Crystal record: W2TaMo3 (P4mm)

This crystal was modelled from Ti2TaMo3 (P4mm; itself made from Ti by substitution) by replacing Ti by W.

Method
Our DFT code relaxed the cell in PBEsol, with our DFT code's soft PAW datasets, plane waves to 420 eV, Gaussian smearing of 0.1 eV. A copy was also relaxed with the hybrid HSE06 (our DFT code).

Computing times, on virtual CPUs of a shared AMD EPYC server
Method | k-points | One run
PBEsol (our DFT code) | 12×12×4 | 40 s on 1 CPU
r2SCAN (our DFT code) | 12×12×4 | 57 s on 1 CPU
TM (VASP) | 12×12×4 | not given
HSEsol (our DFT code) | 10×10×3 | 49 s on 4 CPUs
HSE06 (our DFT code) | 10×10×3 | 50 s on 4 CPUs
One run is the wall time to compute the 6-atom cell from scratch, at fixed geometry with those k-points, plus any analysis of its bands, orbitals and charges, which differs between methods.

The plasma energy is the unscreened one, from the bands' slopes on the Fermi surface, which was sampled on a fine grid of its own, and not on the k-mesh. It is not the plasmon's energy, which is shifted by transitions between bands. Among metals that have been measured, Drude fits to optical data mostly come within 10% of such values for simple and noble metals. They are up to about 40% lower for transition metals and their compounds, and lower still for strongly correlated ones. The mean over directions is a root mean square. Spin-orbit coupling can matter with Ta and W: in tests on metals with 5d elements, it lowered the plasma energy by 5% typically and 17% at most. The resistivity is only the part that phonons cause in a perfect, ordered crystal, by the Boltzmann equation with harmonic phonons and no thermal expansion. In tests, half of 74 compounds measured 1.1 to 2 times r2SCAN's value, or 1.2 to 2.1 times PBEsol's, in part from their defects. A quarter measured more, carbides often several times as much, and a few about a third less than was computed. Spin-orbit coupling is left out, and can matter with Ta or W: in tests with Ta, W, Re, Ir and Pt, leaving it out put the resistivity 4 to 36% low. The mean over directions is the inverse of the mean conductivity, and is near a polycrystal's value. HSE06 tends to make a metal's bands too wide and its moments too large, so a GGA is often nearer to measurement.

Structure
The crystal is tetragonal (P4mm). Its primitive cell in extended XYZ format, in Å:
6
Lattice="3.1567 0 0 0 3.1567 0 0 0 9.5024" pbc="T T T"
W 1.578 1.578 1.57
W 0 0 6.387
Mo 0 0 9.501
Mo 0 0 3.121
Mo 1.578 1.578 7.937
Ta 1.578 1.578 4.743

Properties
Property | Method and value
Formation energy (eV/atom) | PBEsol gives −0.081, HSE06 gives −0.092
Volume per atom (Å³) | PBEsol gives 15.78, HSE06 gives 15.92
Resistivity from phonons at 300 K (mean over directions), in μΩ cm | PBEsol gives 4.94
Drude plasma energy (mean over directions), in eV | PBEsol gives 7.29

It has no band gap in PBEsol, and the states at the Fermi level are mainly Mo d and W d. It has none in HSEsol or HSE06 either.

Stability
At 0 K, PBEsol finds no imaginary vibration in a supercell of 192 atoms.